Trigonal Zr2TiS2Se4 from first principles

Zr2TiS2Se4 was built from Hf2TiS2Se4 (P-3m1; itself made from HfSe2 by substitution) by replacing Hf by Zr.

We optimised the atoms and lattice with plane-wave r2SCAN+rVV10 in VASP, keeping the symmetry. We then ran the hybrid HSE06 (VASP) on the result. For comparison we relaxed it with rev-vdW-DF2 (VASP) and optPBE-vdW (VASP).

Computing times, on virtual CPUs of a shared Intel Xeon server
Method | k-points | One run
r2SCAN+rVV10 (VASP) | 11×11×2 | 4.4 min on 2 CPUs
rev-vdW-DF2 (VASP) | 11×11×2 | 2.8 min on 4 CPUs
optPBE-vdW (VASP) | 11×11×2 | 4.4 min on 2 CPUs
HSE06 (VASP) | 6×6×1 | 7.7 min on 8 CPUs
One run is the wall time to compute the 9-atom cell from scratch, at fixed geometry with those k-points, plus any analysis of its bands, orbitals and charges, which differs between methods.

The formation energy's elemental references include the S8 molecule. optPBE-vdW is a nonlocal van der Waals functional whose exchange was fitted to molecular dimers. optPBE-vdW typically makes a semiconductor's gap 1.0 eV too narrow.

The crystal is trigonal (P-3m1). Its primitive cell in extended XYZ format, in Å:
9
Lattice="3.6756 0 0 -1.8378 3.1831 0 0 0 18.0406" pbc="T T T"
S 0 2.122 1.295
S 1.838 1.061 16.745
Ti 0 0 0
Se 1.838 1.061 4.264
Se 1.838 1.061 10.536
Se 0 2.122 7.505
Se 0 2.122 13.777
Zr 0 0 5.883
Zr 0 0 12.157

Zr has 6 Se at 2.67 Å; Ti has 6 S at 2.49 Å.

Property | Method and value
Band gap (eV) | r2SCAN+rVV10 gives 0.06, HSE06 gives 0.49, rev-vdW-DF2 gives 0.00, optPBE-vdW gives 0.00
Formation energy (eV/atom) | r2SCAN+rVV10 gives −1.527, rev-vdW-DF2 gives −1.358, optPBE-vdW gives −1.377
Volume per atom (Å³) | r2SCAN+rVV10 gives 23.45, rev-vdW-DF2 gives 22.86, optPBE-vdW gives 24.28

The r2SCAN+rVV10 gap is so narrow that the bands may be crossed or inverted.